Zr3Ta3In4 (Amm2)

This crystal was modelled from Zr3Ta3Pb4 (Amm2; itself made from Ta3Ga2 by substitution) by replacing Pb by In.

The geometry is from PBE (GPAW, 550 eV cutoff) under symmetry constraints. Values from the machine-learned potential PET-OMat-S follow a separate relaxation.

Computing times, on virtual CPUs of a shared server
Method | k-points | One run
PBE (GPAW) | 8×4×4 | 2.4 min on 6 CPUs
PET-OMat-S | n/a | under 1 s on 1 CPU
One run is the wall time to compute the 10-atom cell from scratch, at fixed geometry with those k-points, plus any analysis of its bands, orbitals and charges, which differs between methods.

A machine-learned potential finds that this structure, once disturbed, distorts and gains at least 25 meV per atom. The density of states is a broadened average over interpolated bands, and can be 20% or more from the value at the Fermi level itself.

The crystal is orthorhombic (Amm2). Its primitive cell in extended XYZ format, in Å:
10
Lattice="3.6681 0 0 0 5.356 5.3958 0 -5.356 5.3958" pbc="T T T"
Zr 1.834 0 1.849
Zr 0 2.648 8.085
Zr 0 -2.648 8.085
Ta 1.834 -1.832 5.434
Ta 1.834 0 8.917
Ta 1.834 1.832 5.434
In 0 -3.95 5.359
In 0 0 4.031
In 0 0 6.801
In 0 3.95 5.359

Method | Formation energy (eV/atom) | Volume per atom (Å³) | Bulk modulus (GPa) | Density of states at E_F (states/eV per atom)
PBE | 0.124 | 21.20 | n/a | 0.81
PET-OMat-S | 0.131 | 21.34 | 117 | n/a

It has no band gap in PBE, and the states at the Fermi level are mainly Ta d and Zr d.

At 0 K, PET-OMat-S finds it unstable, with imaginary vibration in a supercell of 20 atoms (down to 38i cm⁻¹). In PBE it is unstable against its elements.